Relaxed structures from a DFT study of C on O's site in TiO2 (I41/amd)

They can include metastable forms and reference structures, such as a clean host or a free molecule. Learned potentials proposed many of the starting structures, and made any amorphous part.

A periodic cell (CO47Ti24, charge -2), relaxed in r2SCAN:
72
Lattice="0 0 9.58 -7.5551 7.5551 0 -9.4438 -1.8888 4.79" pbc="T T T"
Ti -3.765 2.833 1.208
Ti -7.559 6.633 1.175
O -5.663 2.812 1.606
O -9.469 6.527 1.615
O -3.786 2.819 3.189
O -7.554 2.871 3.181
O -11.35 6.648 3.194
O -7.552 6.574 3.222
Ti -5.691 -0.939 3.585
Ti -9.444 2.846 3.602
Ti -5.665 2.832 3.588
Ti -9.437 6.622 3.572
O -5.691 0.944 4.001
O -9.412 0.998 3.954
O -1.888 0.961 3.974
O -13.228 4.721 3.998
O -5.642 4.711 4.001
O -9.465 4.764 3.979
O -9.479 2.916 5.541
O -5.69 -0.944 5.582
O -13.222 2.836 5.574
O -5.648 2.833 5.579
O -9.461 6.634 5.572
C -9.499 -0.944 5.664
Ti -9.431 0.925 5.963
Ti -5.657 0.947 6.002
Ti -1.849 0.949 5.993
Ti -13.234 4.724 5.995
Ti -9.445 4.737 5.975
Ti -5.672 4.726 5.984
O -11.353 1.025 6.409
O -7.534 1.008 6.405
O -3.78 0.954 6.396
O -15.094 4.659 6.405
O -7.555 4.72 6.374
O -11.34 4.752 6.4
O -5.647 0.899 7.979
O -1.889 0.943 7.955
O -9.441 0.991 8.015
O -13.214 4.733 7.979
O -9.443 4.69 7.974
O -5.659 4.694 7.968
Ti -11.308 0.94 8.367
Ti -7.56 0.929 8.368
Ti -3.757 0.939 8.38
Ti -15.132 4.723 8.374
Ti -11.334 4.723 8.381
Ti -7.559 4.705 8.392
O -7.535 6.552 8.742
O -7.558 -0.964 8.771
O -11.359 2.843 8.791
O -7.514 2.788 8.768
O -3.775 2.829 8.792
O -11.31 6.609 8.796
O -7.56 4.64 10.331
O -7.539 0.922 10.366
O -3.749 0.946 10.377
O -11.351 0.954 10.368
O -15.095 4.712 10.371
O -11.358 4.721 10.371
Ti -7.604 -0.944 10.792
Ti -11.331 2.828 10.772
Ti -7.559 2.822 10.768
Ti -11.343 6.605 10.796
O -9.448 -0.947 11.094
O -5.669 -0.95 11.187
O -13.223 2.832 11.188
O -9.453 2.822 11.164
O -7.557 -0.95 12.752
O -11.338 2.85 12.761
Ti -13.224 2.832 13.169
Ti -9.454 -0.947 13.326

A periodic cell (CO47Ti24), relaxed in r2SCAN:
72
Lattice="0 0 9.58 -7.5551 7.5551 0 -9.4438 -1.8888 4.79" pbc="T T T"
C -0.786 0.73 1.041
Ti -3.803 2.881 1.203
Ti -7.353 6.494 1.191
O -1.673 -0.28 1.382
O -5.692 2.91 1.619
O -11.185 6.59 3.068
O -7.558 2.789 3.202
O -3.801 2.808 3.202
O -7.53 6.477 3.178
Ti -5.657 -0.954 3.557
Ti -5.668 2.828 3.6
Ti -9.421 2.78 3.673
Ti -9.365 6.628 3.692
O -5.643 0.924 3.973
O -1.863 0.976 3.995
O -13.129 4.732 3.977
O -9.42 4.686 3.988
O -5.617 4.714 4.014
O -9.353 0.828 4.061
O -5.576 -0.953 5.537
O -9.441 2.81 5.597
O -5.719 2.813 5.588
O -13.288 2.873 5.561
O -9.429 6.616 5.553
Ti -9.573 0.661 5.971
Ti -5.736 0.915 5.971
Ti -1.94 0.995 5.968
Ti -9.406 4.629 5.969
Ti -13.125 4.736 5.983
Ti -5.64 4.7 5.998
O -7.594 0.734 6.376
O -3.801 0.972 6.363
O -11.409 1.132 6.436
O -11.292 4.717 6.41
O -7.535 4.728 6.39
O -15.026 4.833 6.403
O -1.929 0.884 7.932
O -5.695 0.956 7.939
O -9.472 0.981 8.021
O -13.183 4.727 7.99
O -9.416 4.739 7.972
O -5.643 4.678 7.971
Ti -7.621 0.916 8.343
Ti -3.835 0.984 8.348
Ti -11.344 0.997 8.391
Ti -15.063 4.722 8.427
Ti -7.552 4.675 8.379
Ti -11.29 4.756 8.413
O -7.585 -0.963 8.797
O -7.525 2.803 8.777
O -11.347 2.878 8.835
O -3.741 2.853 8.775
O -11.348 6.644 8.772
O -7.388 6.575 8.796
O -3.88 1.008 10.341
O -7.53 0.917 10.363
O -11.363 0.972 10.392
O -15.103 4.716 10.383
O -7.714 4.665 10.359
O -11.147 4.785 10.399
Ti -7.612 -0.944 10.803
Ti -7.572 2.78 10.787
Ti -11.279 2.873 10.805
Ti -11.372 6.7 10.751
O -5.624 -0.941 11.149
O -9.456 -0.932 11.175
O -9.432 2.743 11.212
O -13.192 2.897 11.183
O -7.514 -0.987 12.76
O -11.302 2.788 12.792
Ti -9.531 -1.021 13.178
Ti -13.201 2.844 13.157

A periodic cell (CO47Ti24, charge +2), relaxed in r2SCAN:
72
Lattice="0 0 9.58 -7.5551 7.5551 0 -9.4438 -1.8888 4.79" pbc="T T T"
C -1.223 0.954 0.825
Ti -3.891 2.82 1.16
Ti -7.424 6.471 1.22
O -1.709 -0.217 1.392
O -5.676 2.917 1.586
O -3.672 2.864 3.069
O -11.207 6.58 3.059
O -7.527 2.791 3.205
O -7.569 6.519 3.163
Ti -5.707 -0.966 3.592
Ti -9.438 2.839 3.608
Ti -5.661 2.852 3.602
Ti -9.411 6.641 3.671
O -5.571 0.945 3.951
O -1.83 0.959 4.018
O -13.178 4.71 4.008
O -9.403 4.709 4.006
O -5.606 4.724 4.005
O -9.443 0.926 4.08
O -5.611 -0.955 5.55
O -13.098 2.81 5.595
O -5.717 2.831 5.56
O -9.505 2.851 5.624
O -9.46 6.619 5.564
Ti -5.637 0.926 5.932
Ti -1.901 0.973 6.01
Ti -9.337 1.051 6.015
Ti -13.148 4.716 5.99
Ti -9.412 4.749 6.016
Ti -5.653 4.718 5.999
O -11.179 0.216 6.173
O -3.82 0.991 6.338
O -7.566 0.772 6.372
O -7.542 4.716 6.417
O -15.069 4.788 6.388
O -11.301 4.753 6.413
O -2.003 0.845 7.887
O -5.717 0.961 7.929
O -9.486 1.061 7.96
O -13.212 4.735 7.987
O -5.65 4.713 7.995
O -9.417 4.765 7.984
Ti -7.56 0.895 8.394
Ti -3.852 0.95 8.356
Ti -15.079 4.737 8.412
Ti -11.306 4.745 8.391
Ti -7.534 4.704 8.4
Ti -11.316 0.943 8.496
O -7.644 -0.95 8.803
O -7.551 2.829 8.811
O -3.741 2.834 8.762
O -11.337 2.867 8.809
O -11.37 6.62 8.773
O -7.49 6.628 8.884
O -4.026 0.957 10.318
O -7.526 0.911 10.38
O -11.358 0.969 10.377
O -15.157 4.718 10.383
O -7.655 4.695 10.42
O -11.177 4.773 10.395
Ti -7.596 2.753 10.781
Ti -11.325 2.918 10.786
Ti -11.468 6.663 10.752
Ti -7.659 -0.974 10.869
O -5.688 -1.014 11.172
O -9.486 -0.905 11.237
O -9.434 2.779 11.207
O -13.205 2.88 11.182
O -7.538 -0.949 12.807
O -11.309 2.84 12.764
Ti -13.192 2.831 13.171
Ti -9.623 -0.946 13.311

A periodic cell (CO47Ti24, charge +4), relaxed in r2SCAN:
72
Lattice="0 0 9.58 -7.5551 7.5551 0 -9.4438 -1.8888 4.79" pbc="T T T"
C -1.206 0.951 1.131
Ti -3.941 2.83 1.169
Ti -7.413 6.465 1.183
O -1.796 -0.196 1.301
O -5.703 2.946 1.596
O -3.664 2.859 3.07
O -11.202 6.592 3.071
O -7.637 6.56 3.099
O -7.535 2.763 3.209
Ti -5.641 -0.974 3.602
Ti -9.445 2.833 3.599
Ti -5.674 2.837 3.607
Ti -9.429 6.615 3.766
O -5.567 0.939 3.96
O -13.163 4.715 4.012
O -9.403 4.686 4.042
O -5.646 4.72 3.99
O -9.386 0.851 4.08
O -1.871 0.955 4.07
O -5.614 -0.955 5.55
O -13.119 2.811 5.6
O -9.525 2.809 5.635
O -5.674 2.826 5.563
O -9.441 6.603 5.631
Ti -5.649 0.919 5.933
Ti -9.329 1.042 5.989
Ti -1.946 0.971 6.049
Ti -13.141 4.7 5.993
Ti -9.415 4.711 6.047
Ti -5.643 4.707 5.997
O -11.257 0.183 6.096
O -7.57 0.797 6.349
O -3.798 0.946 6.38
O -11.307 4.738 6.427
O -7.542 4.691 6.415
O -15.088 4.777 6.365
O -9.542 0.999 7.906
O -5.727 0.973 7.927
O -1.904 0.943 7.994
O -13.23 4.735 7.993
O -5.656 4.723 7.993
O -9.42 4.772 7.996
Ti -7.569 0.926 8.389
Ti -3.855 0.967 8.364
Ti -15.093 4.703 8.389
Ti -7.538 4.703 8.375
Ti -11.318 4.759 8.4
Ti -11.347 0.972 8.585
O -7.626 -0.946 8.773
O -7.588 2.839 8.8
O -3.76 2.838 8.769
O -11.336 2.876 8.844
O -11.338 6.637 8.769
O -7.469 6.704 8.865
O -4.096 0.964 10.313
O -15.168 4.711 10.349
O -7.523 0.924 10.353
O -11.363 0.973 10.439
O -7.652 4.716 10.401
O -11.162 4.794 10.405
Ti -7.544 -0.986 10.749
Ti -11.455 6.682 10.739
Ti -7.606 2.765 10.784
Ti -11.333 2.958 10.813
O -5.67 -1.046 11.158
O -9.44 -0.923 11.166
O -9.433 2.794 11.221
O -13.207 2.914 11.188
O -7.507 -0.941 12.753
O -11.307 2.813 12.787
Ti -9.424 -0.942 13.017
Ti -13.203 2.829 13.179

A periodic cell (CO47Ti24, charge -1, atomic moments summing to 0.6 μB), relaxed in r2SCAN:
72
Lattice="0 0 9.58 -7.5551 7.5551 0 -9.4438 -1.8888 4.79" pbc="T T T"
Ti -3.777 2.832 1.202
Ti -7.553 6.562 1.203
O -5.663 2.814 1.604
O -9.452 6.614 1.598
O -3.777 2.827 3.183
O -7.552 2.864 3.178
O -7.55 6.513 3.221
O -11.341 6.633 3.183
Ti -5.677 -0.944 3.581
Ti -9.447 2.85 3.589
Ti -5.663 2.832 3.587
Ti -9.436 6.622 3.577
O -5.674 0.941 3.995
O -9.409 0.993 3.975
O -1.86 0.96 3.984
O -13.225 4.719 3.994
O -5.631 4.707 4.001
O -9.473 4.76 3.974
O -9.487 2.922 5.543
O -5.667 -0.945 5.573
O -13.223 2.836 5.58
O -5.672 2.824 5.581
O -9.46 6.638 5.57
C -9.508 -0.944 5.727
Ti -5.645 0.938 5.99
Ti -9.429 0.996 5.992
Ti -1.848 0.956 5.992
Ti -13.219 4.726 5.988
Ti -5.669 4.717 5.984
Ti -9.446 4.754 5.978
O -7.55 0.923 6.386
O -11.338 0.952 6.391
O -3.773 0.95 6.396
O -15.109 4.729 6.386
O -7.557 4.723 6.373
O -11.343 4.756 6.399
O -5.655 0.919 7.97
O -1.874 0.948 7.981
O -9.441 1.05 8.016
O -13.223 4.724 7.971
O -9.446 4.699 7.968
O -5.661 4.7 7.965
Ti -11.315 0.942 8.375
Ti -7.561 0.931 8.375
Ti -3.771 0.943 8.376
Ti -15.128 4.721 8.383
Ti -11.339 4.723 8.381
Ti -7.559 4.702 8.379
O -7.582 -0.964 8.779
O -11.369 2.845 8.789
O -7.504 2.791 8.764
O -3.775 2.831 8.788
O -11.325 6.612 8.79
O -7.529 6.558 8.762
O -7.578 4.634 10.332
O -7.542 0.919 10.363
O -3.776 0.947 10.368
O -11.349 0.953 10.366
O -15.1 4.712 10.369
O -11.331 4.729 10.374
Ti -7.598 -0.954 10.79
Ti -11.334 2.834 10.771
Ti -7.56 2.805 10.772
Ti -11.35 6.614 10.784
O -9.447 -0.946 11.123
O -5.674 -0.952 11.185
O -13.224 2.834 11.183
O -9.452 2.814 11.166
O -7.568 -0.949 12.77
O -11.338 2.841 12.758
Ti -13.225 2.831 13.167
Ti -9.452 -0.946 13.291

A periodic cell (CO47Ti24, charge +1, atomic moments summing to 0.7 μB), relaxed in r2SCAN:
72
Lattice="0 0 9.58 -7.5551 7.5551 0 -9.4438 -1.8888 4.79" pbc="T T T"
Ti -7.54 6.715 1.11
Ti -3.805 2.845 1.219
O -5.683 2.844 1.626
O -9.433 6.702 1.572
O -7.611 2.716 3.205
O -3.829 2.822 3.221
O -11.322 6.635 3.17
O -7.548 6.673 3.151
Ti -9.413 6.731 3.531
Ti -5.638 -0.955 3.578
Ti -5.722 2.802 3.611
Ti -9.457 3.066 3.561
O -9.428 4.803 3.903
O -5.698 0.924 4.004
O -1.911 0.991 3.976
O -13.173 4.714 3.988
O -5.732 4.7 3.978
O -9.435 0.301 4.507
C -9.425 -0.67 5.435
O -9.454 2.883 5.461
O -9.457 6.618 5.54
O -5.698 -0.943 5.569
O -13.247 2.831 5.585
O -5.662 2.824 5.581
Ti -5.681 0.934 5.995
Ti -1.941 0.967 5.957
Ti -13.23 4.724 5.979
Ti -5.661 4.721 5.983
Ti -9.447 4.79 6.014
Ti -9.453 1.181 6.33
O -3.798 0.932 6.374
O -15.101 4.742 6.364
O -11.329 4.747 6.386
O -7.553 4.717 6.387
O -11.354 1.032 6.487
O -7.553 1.007 6.481
O -1.879 0.929 7.902
O -9.449 4.641 7.944
O -5.63 0.933 8
O -13.224 4.706 7.963
O -5.662 4.692 7.971
O -9.45 1.044 8.179
Ti -15.13 4.675 8.348
Ti -11.437 1.004 8.448
Ti -3.755 0.965 8.387
Ti -7.54 4.614 8.382
Ti -11.357 4.748 8.378
Ti -7.48 0.891 8.453
O -7.578 6.506 8.733
O -7.51 -0.964 8.755
O -7.496 2.802 8.816
O -3.754 2.833 8.799
O -11.396 2.862 8.82
O -11.295 6.616 8.778
O -15.081 4.692 10.336
O -7.526 0.918 10.4
O -11.377 0.957 10.41
O -3.77 0.966 10.362
O -11.303 4.738 10.38
O -7.575 4.714 10.372
Ti -7.483 -0.965 10.726
Ti -11.336 2.862 10.793
Ti -7.563 2.861 10.781
Ti -11.304 6.624 10.764
O -9.437 -1.011 11.025
O -5.633 -0.949 11.158
O -9.451 2.847 11.166
O -13.215 2.862 11.204
O -7.539 -1.023 12.691
O -11.306 2.75 12.789
Ti -9.42 -1.218 12.907
Ti -13.221 2.825 13.178

A periodic cell (CO47Ti24, charge +3, atomic moments summing to 0.8 μB), relaxed in r2SCAN:
72
Lattice="0 0 9.58 -7.5551 7.5551 0 -9.4438 -1.8888 4.79" pbc="T T T"
C -1.182 0.948 0.892
Ti -3.913 2.82 1.161
Ti -7.423 6.432 1.193
O -1.719 -0.204 1.311
O -5.684 2.92 1.587
O -3.659 2.858 3.063
O -7.608 6.536 3.125
O -11.199 6.599 3.061
O -7.525 2.789 3.205
Ti -5.68 -0.971 3.601
Ti -5.666 2.845 3.603
Ti -9.441 2.855 3.596
Ti -9.417 6.647 3.722
O -5.57 0.942 3.958
O -13.169 4.712 4.011
O -9.407 4.712 4.027
O -5.621 4.721 3.995
O -9.39 0.918 4.077
O -1.842 0.965 4.057
O -5.622 -0.956 5.553
O -13.101 2.809 5.597
O -9.522 2.849 5.633
O -5.69 2.827 5.561
O -9.449 6.622 5.605
Ti -5.649 0.92 5.936
Ti -9.344 1.077 5.991
Ti -13.148 4.704 5.992
Ti -9.42 4.748 6.034
Ti -5.646 4.711 5.996
O -11.187 0.189 6.09
Ti -1.914 0.98 6.061
O -7.577 0.792 6.359
O -3.81 0.961 6.363
O -7.544 4.697 6.414
O -15.081 4.767 6.377
O -11.308 4.752 6.423
O -9.523 1.032 7.926
O -5.734 0.956 7.928
O -1.968 0.927 7.968
O -13.226 4.738 7.992
O -5.653 4.71 7.989
O -9.421 4.772 7.991
Ti -7.577 0.898 8.388
Ti -3.862 0.958 8.355
Ti -15.089 4.719 8.396
Ti -7.536 4.688 8.378
Ti -11.314 4.757 8.397
Ti -11.331 0.959 8.551
O -7.653 -0.956 8.793
O -7.574 2.82 8.804
O -3.777 2.838 8.76
O -11.341 2.875 8.834
O -11.365 6.629 8.769
O -7.466 6.636 8.873
O -4.046 0.959 10.317
O -7.534 0.907 10.368
O -11.359 0.975 10.418
O -15.168 4.711 10.365
O -7.647 4.681 10.41
O -11.163 4.788 10.403
Ti -11.467 6.675 10.749
Ti -7.618 -0.99 10.822
Ti -7.599 2.739 10.784
Ti -11.331 2.946 10.801
O -5.681 -1.031 11.166
O -9.466 -0.925 11.242
O -9.432 2.792 11.216
O -13.205 2.905 11.184
O -7.52 -0.947 12.79
O -11.307 2.825 12.778
Ti -9.507 -0.942 13.217
Ti -13.199 2.828 13.175

A periodic cell (CO47Ti24, charge +6), relaxed in r2SCAN:
72
Lattice="0 0 9.58 -7.5551 7.5551 0 -9.4438 -1.8888 4.79" pbc="T T T"
Ti -3.989 3.029 1.178
Ti -7.396 6.397 1.217
C -2.263 0.949 1.253
O -1.733 -0.219 1.358
O -5.72 2.891 1.575
O -3.665 2.893 3.055
O -7.611 6.54 3.124
O -11.202 6.551 3.074
O -7.544 2.731 3.202
Ti -5.634 -0.948 3.583
Ti -5.678 2.833 3.61
Ti -9.442 2.86 3.6
Ti -9.413 6.611 3.738
O -5.534 0.948 3.959
O -1.888 0.949 4.026
O -13.148 4.727 3.978
O -9.414 4.675 4.013
O -5.635 4.713 3.983
O -9.387 0.765 4.179
O -5.634 -0.932 5.531
O -9.515 2.848 5.638
O -5.689 2.827 5.563
O -13.112 2.88 5.591
O -9.423 6.611 5.603
Ti -5.672 0.954 5.928
Ti -1.899 0.954 5.997
Ti -9.306 1.122 6.026
Ti -5.653 4.718 5.988
Ti -13.142 4.789 5.983
O -11.132 0.18 6.15
Ti -9.404 4.748 6.051
O -7.558 0.809 6.349
O -3.789 0.945 6.369
O -7.536 4.697 6.413
O -15.075 4.755 6.367
O -11.296 4.77 6.42
O -9.515 1.01 7.93
O -5.703 0.961 7.936
O -1.887 0.957 7.947
O -13.211 4.763 7.975
O -9.414 4.838 7.993
O -5.659 4.761 7.999
Ti -3.816 0.962 8.24
Ti -7.551 0.907 8.382
Ti -15.075 4.691 8.384
Ti -11.312 4.737 8.361
Ti -7.526 4.661 8.371
Ti -11.339 0.982 8.541
O -7.61 -0.955 8.746
O -7.587 2.844 8.773
O -3.834 2.782 8.849
O -11.323 2.876 8.808
O -11.364 6.689 8.849
O -7.475 6.821 8.969
O -7.53 0.92 10.329
O -15.121 4.708 10.347
O -11.368 0.957 10.399
O -11.157 4.711 10.4
O -7.647 4.682 10.395
O -3.548 0.967 10.627
Ti -7.531 -0.991 10.707
Ti -7.633 2.732 10.78
Ti -11.34 2.847 10.817
Ti -11.457 6.455 10.759
O -5.646 -0.953 11.111
O -9.429 -0.925 11.106
O -9.448 2.767 11.228
O -13.208 2.874 11.194
O -7.484 -0.932 12.694
O -11.314 2.734 12.787
Ti -9.391 -0.93 12.966
Ti -13.204 2.864 13.15

A periodic cell (CO95Ti48, charge -2), relaxed in r2SCAN:
144
Lattice="0 -7.5551 9.58 0 7.5551 9.58 -11.3326 -7.5551 0" pbc="T T T"
O -3.806 -2.84 0.784
Ti -7.566 -4.723 1.202
O -5.668 -4.732 1.604
O -1.912 -1.035 1.622
O -7.546 -4.735 3.191
O -3.781 -4.718 3.179
O 0 -0.994 3.228
O -3.787 -0.926 3.193
Ti -9.467 -8.502 3.583
Ti -9.462 -4.714 3.583
Ti -5.672 -4.724 3.588
Ti -1.871 -0.952 3.581
O -9.45 -6.61 3.986
O -5.651 -6.61 3.999
O -5.666 -2.832 3.994
O -1.914 -2.841 3.999
O -1.881 0.944 3.985
O -9.426 -8.497 5.578
O -9.425 -4.721 5.578
O -5.665 -4.72 5.579
O -1.892 -4.721 5.576
O -5.666 -0.945 5.579
O -1.904 -0.945 5.578
O -1.904 2.831 5.579
Ti -9.447 -10.385 5.982
Ti -9.434 -6.608 5.974
Ti -5.641 -6.611 5.991
Ti -9.447 -2.832 5.981
Ti -5.665 -2.833 5.984
Ti -1.883 -2.834 5.981
Ti -1.895 0.942 5.973
O -11.331 -6.611 6.362
O -7.543 -6.611 6.385
O -3.775 -6.61 6.392
O -11.331 -2.854 6.37
O -7.549 -2.829 6.39
O -3.78 -2.836 6.391
O 0.001 -2.814 6.37
O -3.787 0.945 6.384
O -9.434 -10.362 7.965
O -9.431 -6.608 7.955
O -5.658 -6.61 7.975
O -1.894 -6.609 7.957
O -9.434 -2.859 7.964
O -5.665 -2.833 7.971
O -1.895 -2.814 7.966
O -5.672 0.945 7.974
O -1.898 0.943 7.955
O -1.894 4.704 7.967
Ti -7.557 -10.389 8.379
Ti -7.547 -6.612 8.37
Ti -3.75 -6.607 8.38
Ti -11.331 -2.847 8.388
Ti -7.556 -2.837 8.379
Ti -3.775 -2.829 8.379
Ti 0 -2.82 8.389
Ti -7.584 0.941 8.378
Ti -3.784 0.947 8.369
Ti 0.001 0.945 8.351
Ti -0.004 -6.611 8.524
O -11.314 -12.222 8.736
O -11.317 -1 8.736
O -11.324 -8.467 8.752
O -7.549 -8.498 8.783
O -3.772 -8.499 8.791
O -11.327 -4.755 8.752
O -7.548 -4.726 8.783
O -3.772 -4.717 8.791
O -7.559 -0.949 8.789
O -3.779 -0.94 8.782
O -3.777 2.833 8.781
O -0.013 -2.752 10.33
O -0.004 0.944 10.346
O -0.01 4.64 10.33
O -7.532 -10.383 10.364
O -7.548 -6.613 10.362
O -3.745 -6.608 10.375
C -0.032 -6.611 10.447
O -7.532 -2.842 10.365
O -3.804 -2.823 10.364
O -7.582 0.942 10.372
O -3.791 0.946 10.36
Ti -11.328 -12.302 10.744
Ti 0 6.634 10.744
Ti -7.553 -8.5 10.775
Ti -3.765 -8.5 10.784
Ti -7.552 -4.728 10.776
Ti -3.762 -4.716 10.786
Ti -7.569 -0.95 10.784
Ti -3.781 -0.938 10.775
Ti -0.002 -0.937 10.761
Ti -3.78 2.833 10.775
Ti 0 2.825 10.761
O -9.423 -12.202 11.199
O -9.438 -8.486 11.181
O -5.665 -8.49 11.184
O -9.437 -4.737 11.182
O -5.664 -4.731 11.184
O -1.91 -4.633 11.203
O -9.424 -1.02 11.2
O -5.669 -0.935 11.184
O -1.898 -0.925 11.182
O -1.897 2.815 11.181
O -11.331 -12.226 12.809
O -7.554 -8.5 12.76
O -7.553 -4.72 12.76
O -3.786 -4.736 12.773
O -7.548 -0.932 12.771
O -3.781 -0.946 12.76
O -0.001 -0.946 12.764
O -0.001 2.836 12.764
Ti -9.446 -8.491 13.169
Ti -5.663 -8.495 13.168
Ti -9.445 -4.725 13.17
Ti -5.66 -4.724 13.168
Ti -1.866 -4.718 13.161
Ti -5.674 -0.941 13.168
Ti -1.89 -0.941 13.169
Ti -1.889 2.826 13.169
O -9.419 -10.38 13.579
O -9.434 -6.609 13.566
O -5.684 -6.61 13.579
O -9.42 -2.838 13.58
O -5.667 -2.833 13.575
O -1.913 -2.827 13.58
O -1.902 0.944 13.566
O -9.441 -8.5 15.156
O -9.44 -4.719 15.157
O -5.665 -4.72 15.159
O -5.665 -0.946 15.159
O -1.892 -0.947 15.157
Ti -9.489 -6.609 15.58
Ti -5.689 -6.61 15.571
Ti -5.665 -2.833 15.564
Ti -1.883 -2.837 15.561
Ti -1.843 0.943 15.577
O 0 0.945 15.897
O -7.557 -6.611 15.97
O -7.55 -2.839 15.97
O -3.78 -2.829 15.971
O -9.437 -6.611 17.538
O -5.665 -2.832 17.551
Ti -3.774 -2.83 17.959
O -7.559 -4.721 18.369

A periodic cell (CO95Ti48), relaxed in r2SCAN:
144
Lattice="0 -7.5551 9.58 0 7.5551 9.58 -11.3326 -7.5551 0" pbc="T T T"
O -3.624 -2.772 0.806
Ti -7.618 -4.747 1.206
O -1.696 -0.28 1.379
O -5.676 -4.665 1.59
O -3.653 -0.954 3.073
O -7.58 -4.706 3.171
O -3.795 -4.71 3.185
O 0 -1.07 3.178
Ti -9.418 -8.512 3.636
Ti -9.511 -4.731 3.56
Ti -5.695 -4.708 3.566
Ti -5.631 -0.943 3.574
Ti -1.821 -0.914 3.696
O -9.473 -6.628 4.005
O -5.688 -6.6 3.987
O -5.63 -2.816 3.98
O -1.901 -2.836 4.004
O -1.878 0.97 4.02
O -9.452 -8.511 5.589
O -9.454 -4.729 5.571
O -5.696 -4.702 5.564
O -1.894 -4.727 5.585
O -5.634 -0.942 5.554
O -1.858 -0.935 5.582
O -1.913 2.857 5.604
Ti -9.462 -10.412 6.004
Ti -9.46 -6.601 5.985
Ti -5.697 -6.591 5.966
Ti -1.866 -2.868 6
Ti -9.443 -2.849 5.977
Ti -5.66 -2.828 5.984
Ti -1.893 1 6.004
O -7.576 -6.608 6.39
O -3.813 -6.571 6.369
O 0.001 -2.865 6.408
O -7.552 -2.812 6.383
O -3.765 -2.812 6.393
O -0.008 0.945 6.399
O -3.777 0.95 6.395
O -0.006 4.713 6.391
O -1.936 -6.665 7.941
O -9.451 -10.412 7.989
O -9.45 -6.638 7.978
O -5.694 -6.592 7.958
O -9.438 -2.886 7.965
O -1.875 -2.878 7.991
O -5.666 -2.828 7.963
O -5.67 0.947 7.963
O -1.894 0.962 7.986
O -1.886 4.762 7.977
Ti -7.564 -10.406 8.393
Ti -7.576 -6.617 8.388
Ti -3.826 -6.56 8.353
Ti -7.559 -2.841 8.374
Ti -3.773 -2.807 8.374
Ti -7.578 0.939 8.368
Ti -0.005 0.9 8.395
Ti -3.792 0.968 8.387
Ti -0.003 4.672 8.374
Ti -11.325 -10.452 8.461
O -11.255 -12.392 8.844
O -11.326 -8.544 8.778
O -7.551 -8.508 8.797
O -3.814 -8.463 8.766
O -11.304 -4.756 8.778
O -7.557 -4.728 8.794
O -3.773 -4.692 8.775
O -11.17 -0.991 8.792
O -7.554 -0.953 8.784
O -3.753 -0.919 8.779
O -3.793 2.866 8.799
O -3.885 -6.547 10.343
O -7.61 -10.402 10.383
O -7.565 -6.616 10.376
O -0.024 -2.857 10.38
O -7.578 -2.829 10.367
O -3.844 -2.796 10.352
O -7.487 0.936 10.355
O -0.014 0.907 10.361
O -3.811 0.966 10.369
O -0.174 4.656 10.361
C -0.788 -6.83 10.615
Ti -3.823 -8.413 10.732
Ti -7.58 -8.51 10.773
Ti -0.128 -4.996 10.764
Ti -7.581 -4.721 10.781
Ti -3.818 -4.67 10.785
Ti -11.15 -1.067 10.759
Ti -0.004 -1.031 10.774
Ti -7.489 -0.942 10.766
Ti -3.764 -0.917 10.772
Ti -0.028 2.768 10.777
Ti -3.794 2.869 10.781
O -9.488 -12.47 11.175
O -9.44 -8.502 11.19
O -5.641 -8.503 11.15
O -9.469 -4.706 11.182
O -5.704 -4.673 11.198
O -1.973 -4.561 11.218
O -9.381 -0.858 11.19
O -5.654 -0.943 11.196
O -1.895 -0.95 11.183
O -1.909 2.762 11.196
O -11.331 -8.522 12.768
O -7.517 -8.501 12.757
O -7.579 -4.751 12.771
O -3.817 -4.73 12.78
O -0.037 -4.704 12.807
O -7.545 -0.968 12.777
O -3.778 -0.932 12.765
O -0.015 2.824 12.768
Ti -9.439 -8.504 13.176
Ti -9.464 -4.737 13.18
Ti -5.69 -4.718 13.179
Ti -1.913 -4.681 13.171
Ti -5.656 -0.947 13.193
Ti -1.885 -0.934 13.167
Ti -1.909 2.837 13.168
O -9.435 -10.395 13.565
O -9.454 -6.624 13.578
O -5.631 -6.621 13.564
O -9.426 -2.85 13.59
O -5.669 -2.833 13.596
O -1.923 -2.815 13.595
O -1.906 0.944 13.572
O -9.455 -8.513 15.155
O -9.456 -4.74 15.168
O -5.688 -4.726 15.167
O -5.673 -0.938 15.168
O -1.908 -0.938 15.159
Ti -9.462 -6.627 15.586
Ti -5.67 -6.611 15.567
Ti -5.678 -2.833 15.583
Ti -1.899 -2.813 15.577
Ti -1.91 0.937 15.558
O -7.558 -6.635 15.96
O -7.562 -2.838 15.989
O -3.788 -2.824 15.989
O -0.028 0.919 15.963
O -9.45 -6.634 17.551
O -5.671 -2.831 17.577
Ti -3.775 -2.803 17.973
Ti -0.071 0.864 17.956
O -7.576 -4.732 18.366
